CoAuSe4 (P21/c)

The starting structure is that of PdSe2 (Pbca), with Pd replaced by equal parts of Co and Au in one ordered arrangement.

We optimised the atoms and lattice with plane-wave PBE in Quantum ESPRESSO, keeping the symmetry. We then ran r2SCAN (VASP) on the result. For comparison we relaxed it with the machine-learned potential SevenNet-l3i5.

Computing times, on virtual CPUs of a shared server
Method | k-points | One run
PBE (Quantum ESPRESSO) | 5×6×5 | 2.5 min on 8 CPUs
r2SCAN (VASP) | 5×6×5 | not given
SevenNet-l3i5 | n/a | under 1 s on 1 CPU
One run is the wall time to compute the 12-atom cell from scratch, at fixed geometry with those k-points, plus any analysis of its bands, orbitals and charges, which differs between methods.

The density of states is a broadened average over interpolated bands, and can be 20% or more from the value at the Fermi level itself. The properties listed below are for a state with no moment on Co.

Monoclinic, P21/c (No. 14), with a = 6.516 Å, b = 6.001 Å, c = 6.040 Å, β = 93.2°
Co 2d (1/2, 0, 1/2)
Se 4e (0.142, 0.098, 0.398), 4e (0.585, 0.134, 0.139)
Au 2a (0, 0, 0)

Property | PBE | SevenNet-l3i5 | r2SCAN
Formation energy (eV/atom) | −0.100 | −0.114 | n/a
Volume per atom (Å³) | 19.65 | 19.84 | n/a
Bulk modulus (GPa) | n/a | 79 | n/a
Density of states within 0.4 eV of E_F (states/eV per atom) | 0.53 | n/a | 0.48

It has no band gap in PBE, and the states at the Fermi level are mainly Se p and Co d.

At 0 K, SevenNet-l3i5 finds no imaginary vibration at the zone centre.